Relaxed structures: TaNb2N3

In TaNb2N3, every Nb atom was replaced by Ti or Mo. Each began in the structure of TaNb2N3, and the atoms and the lattice relaxed within its symmetry.

TaNb2N3 (Amm2), relaxed in PBEsol (our DFT code):
{"group": "Amm2", "cell": {"a": 2.862, "b": 2.931, "c": 15.235}, "sites": [["N", "2a", 0, 0, 0.221], ["N", "2a", 0, 0, 0.5568], ["N", "2a", 0, 0, 0.8889], ["Nb", "2b", 0.5, 0, 0.4442], ["Nb", "2b", 0.5, 0, 0.7777], ["Ta", "2b", 0.5, 0, 0.1115]]}

TaNb2N3 (Amm2), relaxed in optB88-vdW (VASP):
{"group": "Amm2", "cell": {"a": 2.904, "b": 2.968, "c": 15.428}, "sites": [["N", "2a", 0, 0, 0.2201], ["N", "2a", 0, 0, 0.5577], ["N", "2a", 0, 0, 0.8888], ["Nb", "2b", 0.5, 0, 0.4443], ["Nb", "2b", 0.5, 0, 0.7775], ["Ta", "2b", 0.5, 0, 0.1116]]}

TaNb2N3 (Amm2), relaxed in vdW-DF2 (VASP):
{"group": "Amm2", "cell": {"a": 2.949, "b": 3.016, "c": 15.676}, "sites": [["N", "2a", 0, 0, 0.2209], ["N", "2a", 0, 0, 0.557], ["N", "2a", 0, 0, 0.8888], ["Nb", "2b", 0.5, 0, 0.4441], ["Nb", "2b", 0.5, 0, 0.7777], ["Ta", "2b", 0.5, 0, 0.1116]]}

TaNb2N3 (Amm2), relaxed in HSE12s (our DFT code):
{"group": "Amm2", "cell": {"a": 2.857, "b": 2.926, "c": 15.207}, "sites": [["N", "2a", 0, 0, 0.2211], ["N", "2a", 0, 0, 0.5568], ["N", "2a", 0, 0, 0.8888], ["Nb", "2b", 0.5, 0, 0.444], ["Nb", "2b", 0.5, 0, 0.7777], ["Ta", "2b", 0.5, 0, 0.1115]]}

TaNb2N3 (Amm2), relaxed in HSE06 (our DFT code):
{"group": "Amm2", "cell": {"a": 2.864, "b": 2.932, "c": 15.239}, "sites": [["N", "2a", 0, 0, 0.221], ["N", "2a", 0, 0, 0.5568], ["N", "2a", 0, 0, 0.8888], ["Nb", "2b", 0.5, 0, 0.4441], ["Nb", "2b", 0.5, 0, 0.7777], ["Ta", "2b", 0.5, 0, 0.1115]]}

TaTi2N3 (Amm2), relaxed in r2SCAN (our DFT code):
{"group": "Amm2", "cell": {"a": 2.758, "b": 2.908, "c": 15.12}, "sites": [["N", "2a", 0, 0, 0.2238], ["N", "2a", 0, 0, 0.5544], ["N", "2a", 0, 0, 0.8883], ["Ta", "2b", 0.5, 0, 0.1131], ["Ti", "2b", 0.5, 0, 0.4428], ["Ti", "2b", 0.5, 0, 0.7776]]}

TaTi2N3 (Amm2), relaxed in HSE06 (our DFT code):
{"group": "Amm2", "cell": {"a": 2.744, "b": 2.9, "c": 15.053}, "sites": [["N", "2a", 0, 0, 0.2242], ["N", "2a", 0, 0, 0.5542], ["N", "2a", 0, 0, 0.8885], ["Ta", "2b", 0.5, 0, 0.1134], ["Ti", "2b", 0.5, 0, 0.4429], ["Ti", "2b", 0.5, 0, 0.7769]]}

TaMo2N3 (Amm2), relaxed in optB88-vdW (VASP):
{"group": "Amm2", "cell": {"a": 2.874, "b": 2.899, "c": 15.077}, "sites": [["Mo", "2b", 0.5, 0, 0.4416], ["Mo", "2b", 0.5, 0, 0.7788], ["N", "2a", 0, 0, 0.2225], ["N", "2a", 0, 0, 0.5569], ["N", "2a", 0, 0, 0.8885], ["Ta", "2b", 0.5, 0, 0.1117]]}

TaMo2N3 (Amm2), relaxed in vdW-DF2 (VASP):
{"group": "Amm2", "cell": {"a": 2.934, "b": 2.963, "c": 15.426}, "sites": [["Mo", "2b", 0.5, 0, 0.4415], ["Mo", "2b", 0.5, 0, 0.7783], ["N", "2a", 0, 0, 0.2218], ["N", "2a", 0, 0, 0.5582], ["N", "2a", 0, 0, 0.8883], ["Ta", "2b", 0.5, 0, 0.1119]]}

TaMo2N3 (Amm2), relaxed in r2SCAN (our DFT code):
{"group": "Amm2", "cell": {"a": 2.859, "b": 2.886, "c": 15.007}, "sites": [["Mo", "2b", 0.5, 0, 0.4417], ["Mo", "2b", 0.5, 0, 0.7786], ["N", "2a", 0, 0, 0.2223], ["N", "2a", 0, 0, 0.5572], ["N", "2a", 0, 0, 0.8884], ["Ta", "2b", 0.5, 0, 0.1118]]}

TaMo2N3 (Amm2), relaxed in HSE12s (our DFT code):
{"group": "Amm2", "cell": {"a": 2.834, "b": 2.86, "c": 14.876}, "sites": [["Mo", "2b", 0.5, 0, 0.4416], ["Mo", "2b", 0.5, 0, 0.7791], ["N", "2a", 0, 0, 0.2228], ["N", "2a", 0, 0, 0.5564], ["N", "2a", 0, 0, 0.8883], ["Ta", "2b", 0.5, 0, 0.1118]]}

TaMo2N3 (Amm2), relaxed in HSE06 (our DFT code):
{"group": "Amm2", "cell": {"a": 2.841, "b": 2.867, "c": 14.922}, "sites": [["Mo", "2b", 0.5, 0, 0.4416], ["Mo", "2b", 0.5, 0, 0.7791], ["N", "2a", 0, 0, 0.2227], ["N", "2a", 0, 0, 0.5565], ["N", "2a", 0, 0, 0.8883], ["Ta", "2b", 0.5, 0, 0.1118]]}

TaMo2N3 (Amm2), held on the lattice of TaNb2N3, relaxed in PBEsol (our DFT code):
{"group": "Amm2", "cell": {"a": 2.862, "b": 2.931, "c": 15.235}, "sites": [["Mo", "2b", 0.5, 0, 0.4415], ["Mo", "2b", 0.5, 0, 0.7786], ["N", "2a", 0, 0, 0.2224], ["N", "2a", 0, 0, 0.5574], ["N", "2a", 0, 0, 0.8883], ["Ta", "2b", 0.5, 0, 0.1118]]}

TaMo2N3 (Amm2), held on the lattice of TaNb2N3, relaxed in r2SCAN (our DFT code):
{"group": "Amm2", "cell": {"a": 2.879, "b": 2.947, "c": 15.319}, "sites": [["Mo", "2b", 0.5, 0, 0.4415], ["Mo", "2b", 0.5, 0, 0.7783], ["N", "2a", 0, 0, 0.222], ["N", "2a", 0, 0, 0.5581], ["N", "2a", 0, 0, 0.8882], ["Ta", "2b", 0.5, 0, 0.1119]]}

TaMo2N3 (Amm2), held on the lattice of TaNb2N3, relaxed in HSE06 (our DFT code):
{"group": "Amm2", "cell": {"a": 2.864, "b": 2.932, "c": 15.239}, "sites": [["Mo", "2b", 0.5, 0, 0.4415], ["Mo", "2b", 0.5, 0, 0.7787], ["N", "2a", 0, 0, 0.2224], ["N", "2a", 0, 0, 0.5576], ["N", "2a", 0, 0, 0.888], ["Ta", "2b", 0.5, 0, 0.1119]]}
